Relaxed structures: AlICl6

In AlICl6, one Cl atom in 24 (site 6 of 6) was replaced by Br or Te. All runs used one cell of 32 atoms, in which the atoms and the lattice relaxed.

AlICl6 (P21), relaxed in r2SCAN+D3(BJ):
{"group": "P2_1", "cell": {"a": 6.084, "b": 10.921, "c": 7.021, "beta": 97.84}, "sites": [["Al", "2a", 0.0872, 0.0028, 0.0196], ["Cl", "2a", 0.188, 0.1296, 0.8222], ["Cl", "2a", 0.1953, 0.8182, 0.951], ["Cl", "2a", 0.1981, 0.0428, 0.3115], ["Cl", "2a", 0.2028, 0.39, 0.4926], ["Cl", "2a", 0.2755, 0.4948, 0.0038], ["Cl", "2a", 0.306, 0.7187, 0.4691], ["I", "2a", 0.4853, 0.3461, 0.3072]]}

AlICl6 (P21), relaxed in rVV10:
{"group": "P2_1", "cell": {"a": 6.071, "b": 10.847, "c": 6.982, "beta": 97.67}, "sites": [["Al", "2a", 0.0867, 0.0038, 0.0228], ["Cl", "2a", 0.1906, 0.1328, 0.8236], ["Cl", "2a", 0.1909, 0.393, 0.497], ["Cl", "2a", 0.1951, 0.8159, 0.9534], ["Cl", "2a", 0.1972, 0.0435, 0.3194], ["Cl", "2a", 0.2801, 0.4957, 0.9994], ["Cl", "2a", 0.3037, 0.7138, 0.4594], ["I", "2a", 0.4834, 0.3444, 0.3112]]}

Br substituting for Cl (site 6 of 6) in AlICl6 (P21), 1 in 24, relaxed in r2SCAN+D3(BJ):
32
Lattice="-5.071 -0.0066 -7.0112 7.1151 -0.002 -6.8887 -0.0042 -10.9801 -0.0074" pbc="T T T"
Cl 2.97 -5.014 -11.722
Br 3.306 -8.67 -10.686
Cl 2.795 -1.318 -10.477
Cl 0.259 -6.678 -10.388
Cl -0.366 -3.081 -10.248
Cl 0.116 -10.507 -9.133
I -1.641 -7.156 -9.104
I 4.461 -7.194 -9.05
Cl -3.75 -4.065 -8.235
Cl 2.339 -4.079 -8.173
Cl -3.853 -7.467 -7.348
Cl 2.247 -7.472 -7.25
Al 0.516 -10.94 -7.102
Al 6.617 -10.977 -7.049
Cl -0.661 -5.532 -6.988
Cl -3.387 -0.082 -6.97
Cl 5.445 -5.525 -6.89
Al -4.569 -5.443 -6.86
Cl 2.703 -0.043 -6.92
Al 1.522 -5.453 -6.798
Cl -0.188 -1.986 -6.624
Cl 5.872 -2.004 -6.577
Cl -0.302 -9.569 -5.725
Cl 5.812 -9.591 -5.669
I -2.396 -1.724 -4.859
Cl 1.893 -4.998 -4.766
I 3.665 -1.683 -4.8
Cl 2.392 -8.549 -3.655
Cl 1.769 -1.186 -3.521
Cl -0.743 -6.71 -3.435
Cl -1.326 -3.102 -3.308
Cl -0.881 -10.522 -2.189

Br substituting for Cl (site 6 of 6) in AlICl6 (P21), 1 in 24, relaxed in rVV10:
32
Lattice="-5.062 -0.0121 -6.9824 7.0901 -0.0025 -6.8515 -0.0086 -10.9105 -0.0128" pbc="T T T"
Cl 2.946 -4.981 -11.616
Br 3.262 -8.662 -10.701
Cl 0.325 -6.602 -10.374
Cl 2.699 -1.301 -10.395
Cl -0.369 -3.115 -10.126
Cl 0.108 -10.439 -9.15
I -1.628 -7.134 -9.098
I 4.456 -7.164 -9.033
Cl -3.732 -4.012 -8.195
Cl 2.34 -4.028 -8.131
Cl -3.852 -7.444 -7.312
Cl 2.237 -7.451 -7.197
Al 0.508 -10.861 -7.099
Al 6.594 -10.902 -7.042
Cl -3.35 -0.078 -6.971
Cl -0.697 -5.493 -6.928
Cl 2.722 -0.036 -6.919
Cl 5.391 -5.476 -6.828
Al -4.569 -5.4 -6.813
Al 1.509 -5.413 -6.745
Cl -0.193 -1.997 -6.609
Cl 5.849 -2.015 -6.56
Cl -0.325 -9.479 -5.713
Cl 5.776 -9.506 -5.649
I -2.409 -1.745 -4.81
Cl 1.872 -4.959 -4.691
I 3.636 -1.687 -4.744
Cl 2.382 -8.547 -3.713
Cl -0.673 -6.635 -3.455
Cl 1.686 -1.135 -3.474
Cl -1.316 -3.141 -3.22
Cl -0.874 -10.45 -2.239

Te substituting for Cl (site 6 of 6) in AlICl6 (P21), 1 in 24, spin-polarized, relaxed in r2SCAN+D3(BJ):
32
Lattice="-5.0807 -0.0897 -7.041 7.1259 -0.0228 -6.9156 -0.0581 -11.074 -0.0962" pbc="T T T"
Cl 3.054 -5.146 -11.804
Te 3.123 -9.029 -10.842
Cl 2.823 -1.454 -10.585
Cl 0.226 -6.769 -10.44
Cl -0.361 -3.172 -10.31
Cl -0.003 -10.686 -9.26
I 4.394 -7.4 -9.243
I -1.671 -7.233 -9.122
Cl -3.783 -4.132 -8.283
Cl 2.314 -4.207 -8.249
Cl -3.879 -7.535 -7.402
Al 0.45 -11.092 -7.235
Cl 2.167 -7.567 -7.182
Cl -0.7 -5.57 -7.051
Cl -3.4 -0.183 -7.064
Al 6.634 -0.071 -7.128
Cl 2.691 -0.092 -7
Al -4.63 -5.499 -6.903
Cl 5.447 -5.534 -6.855
Al 1.496 -5.544 -6.825
Cl -0.169 -2.068 -6.677
Cl 5.877 -2.052 -6.627
Cl -0.385 -9.758 -5.837
Cl 5.775 -9.727 -5.85
I -2.356 -1.847 -4.95
Cl 1.846 -4.977 -4.813
I 3.67 -1.718 -4.845
Cl 2.382 -8.571 -3.631
Cl 1.779 -1.191 -3.572
Cl -0.72 -6.732 -3.476
Cl -1.291 -3.181 -3.372
Cl -0.961 -10.696 -2.338

Te substituting for Cl (site 6 of 6) in AlICl6 (P21), 1 in 24, spin-polarized, relaxed in rVV10:
32
Lattice="-5.071 -0.1076 -7.01 7.091 -0.0197 -6.8697 -0.0774 -11.0032 -0.1109" pbc="T T T"
Cl 2.973 -5.091 -11.702
Te 3.037 -9.004 -10.84
Cl 2.722 -1.409 -10.49
Cl 0.284 -6.736 -10.429
Cl -0.355 -3.215 -10.17
Cl -0.017 -10.623 -9.279
I 4.374 -7.384 -9.222
I -1.674 -7.228 -9.111
Cl -3.777 -4.096 -8.26
Cl 2.283 -4.163 -8.221
Cl -3.892 -7.528 -7.345
Al 0.428 -11.013 -7.226
Cl 2.149 -7.553 -7.115
Cl -3.365 -0.176 -7.051
Al 6.605 -0.063 -7.113
Cl -0.747 -5.543 -6.995
Cl 2.708 -0.086 -6.98
Al -4.656 -5.464 -6.87
Al 1.472 -5.512 -6.773
Cl 5.358 -5.482 -6.827
Cl -0.169 -2.087 -6.656
Cl 5.853 -2.064 -6.601
Cl 5.692 -9.629 -5.855
Cl -0.432 -9.662 -5.832
I -2.364 -1.866 -4.897
I 3.643 -1.724 -4.775
Cl 1.837 -4.928 -4.748
Cl 2.357 -8.587 -3.676
Cl -0.634 -6.676 -3.498
Cl 1.695 -1.142 -3.518
Cl -1.288 -3.227 -3.282
Cl -0.959 -10.632 -2.408
